Relaxed structures: SiCO4

Films of SiCO4 with (010) faces were cut to different thicknesses. Each has the bulk's composition, and bare surfaces. Indices refer to the conventional cell of the ordered crystal (Cc). The in-plane lattice was held at the bulk's, and all atoms relaxed.

The (010) surface of SiCO4 (Cc), 3.9 Å film, relaxed in PBE (Quantum ESPRESSO):
12
Lattice="7.4877 -0.0038 0 -0.069 4.4992 0 0 0 15.6501" pbc="T T F"
O 5.466 1.063 6.82
O 2.461 3.319 6.77
O 0.245 2.805 7.073
C 1.535 2.613 7.583
O 1.707 1.27 7.672
Si 6.335 2.226 7.663
O 5.417 3.518 7.978
Si 2.556 4.477 7.987
C 5.313 0.361 8.067
O 4.023 0.554 8.578
O 1.688 3.315 8.83
O 6.239 1.067 8.881

The (010) surface of SiCO4 (Cc), 7.8 Å film, relaxed in PBE (Quantum ESPRESSO):
24
Lattice="7.4877 -0.0038 0 -0.069 4.4992 0 0 0 19.5628" pbc="T T F"
O 2.238 2.762 6.199
C 1.402 2.315 6.916
O 0.09 2.675 6.895
O 5.986 0.583 7.531
O 1.559 1.374 7.885
O 5.129 3.019 7.85
Si 6.463 2.085 7.958
O 3.823 0.215 8.124
C 5.055 4.307 8.309
Si 2.649 0.889 9.004
O 6.939 2.022 9.53
O 5.397 4.34 9.686
O 1.653 4.342 9.877
O 3.195 2.024 10.033
Si 6.393 0.887 10.559
C 1.311 4.309 11.254
O 0.079 0.217 11.439
Si 2.719 2.087 11.605
O 5.303 1.372 11.677
O 1.385 3.02 11.713
O 2.242 0.585 12.032
C 5.146 2.313 12.647
O 3.834 2.674 12.668
O 5.982 2.76 13.364

The (010) surface of SiCO4 (Cc), 11.7 Å film, relaxed in PBE (Quantum ESPRESSO):
36
Lattice="7.4877 -0.0038 0 -0.069 4.4992 0 0 0 23.4754" pbc="T T F"
O 2.488 3.285 6.602
O 7.273 2.367 6.723
O 5.529 0.214 7.183
C 1.999 2.725 7.538
O 2.025 1.397 7.726
Si 6.29 1.703 7.68
C 4.775 3.98 7.971
O 4.893 2.712 8.058
O 1.582 3.401 8.692
O 4.034 0.055 8.826
Si 2.389 0.355 8.902
O 6.717 1.221 9.209
O 2.217 1.02 10.363
Si 6.503 0.917 10.773
O 6.079 3.814 10.912
O 5.303 1.768 11.491
C 1.629 0.856 11.624
O 0.346 1.342 11.626
O 4.056 3.589 11.85
C 5.338 3.104 11.852
O 1.524 4.019 11.985
O 2.369 1.567 12.563
Si 2.725 3.169 12.703
O 5.927 3.267 13.112
O 2.938 3.472 14.267
O 0.256 2.306 14.65
Si 6.098 2.602 14.574
O 5.36 1.15 14.783
O 1.184 0.464 15.417
C 1.066 1.732 15.504
O 5.734 3.645 15.749
Si 2.512 3.954 15.796
C 5.777 0.473 15.937
O 1.751 2.465 16.292
O 3.564 0.119 16.752
O 6.266 1.033 16.874
